Relaxed structures: Ti2PtPdSi2

In Ti2PtPdSi2, every Pd atom was replaced by Ni or Ru. Each began in the structure of Ti2PtPdSi2, and the atoms and the lattice relaxed within its symmetry.

Ti2PtPdSi2 (Pmn21), relaxed in PBEsol (VASP):
{"group": "Pmn2_1", "cell": {"a": 3.767, "b": 6.291, "c": 7.338}, "sites": [["Pd", "2a", 0, 0.3964, 0.0631], ["Pt", "2a", 0, 0.8975, 0.4375], ["Si", "2a", 0, 0.0049, 0.1248], ["Si", "2a", 0, 0.5067, 0.3745], ["Ti", "2a", 0, 0.2792, 0.6762], ["Ti", "2a", 0, 0.7782, 0.8239]]}

Ti2PtNiSi2 (Pmn21), relaxed in r2SCAN (VASP):
{"group": "Pmn2_1", "cell": {"a": 3.719, "b": 6.244, "c": 7.197}, "sites": [["Ni", "2a", 0, 0.3964, 0.0624], ["Pt", "2a", 0, 0.8896, 0.4398], ["Si", "2a", 0, 0.0126, 0.1259], ["Si", "2a", 0, 0.5089, 0.3737], ["Ti", "2a", 0, 0.2837, 0.6753], ["Ti", "2a", 0, 0.7702, 0.823]]}

Ti2PtRuSi2 (Pmn21), relaxed in PBEsol (VASP):
{"group": "Pmn2_1", "cell": {"a": 3.821, "b": 6.24, "c": 7.229}, "sites": [["Pt", "2a", 0, 0.9065, 0.4378], ["Ru", "2a", 0, 0.4004, 0.0623], ["Si", "2a", 0, 0.0164, 0.1232], ["Si", "2a", 0, 0.5177, 0.3766], ["Ti", "2a", 0, 0.2838, 0.6816], ["Ti", "2a", 0, 0.7647, 0.8185]]}

Ti2PtNiSi2 (Pmn21), held on the lattice of Ti2PtPdSi2, relaxed in r2SCAN (VASP):
{"group": "Pmn2_1", "cell": {"a": 3.785, "b": 6.345, "c": 7.366}, "sites": [["Ni", "2a", 0, 0.3952, 0.0635], ["Pt", "2a", 0, 0.8902, 0.4389], ["Si", "2a", 0, 0.0133, 0.1249], ["Si", "2a", 0, 0.5104, 0.3747], ["Ti", "2a", 0, 0.2834, 0.6755], ["Ti", "2a", 0, 0.7699, 0.8225]]}

Ti2PtNiSi2 (Pmn21), held on the lattice of Ti2PtPdSi2, relaxed in PBEsol (VASP):
{"group": "Pmn2_1", "cell": {"a": 3.769, "b": 6.289, "c": 7.337}, "sites": [["Ni", "2a", 0, 0.3959, 0.0623], ["Pt", "2a", 0, 0.8905, 0.4397], ["Si", "2a", 0, 0.0127, 0.1254], ["Si", "2a", 0, 0.5089, 0.3742], ["Ti", "2a", 0, 0.2836, 0.6762], ["Ti", "2a", 0, 0.7718, 0.8222]]}
